Relaxed structures: AsTaO4

In AsTaO4, every As atom was replaced by P or Bi. Each began in the structure of AsTaO4, and the atoms and the lattice relaxed within its symmetry.

PTaO4 (Cmmm), held on the lattice of AsTaO4, relaxed in PBE (Quantum ESPRESSO):
{"group": "Cmmm", "cell": {"a": 6.805, "b": 7.01, "c": 3.135}, "sites": [["O", "4h", 0.2016, 0, 0.5], ["O", "4i", 0, 0.3142, 0], ["P", "2a", 0, 0, 0], ["Ta", "2c", 0, 0.5, 0.5]]}
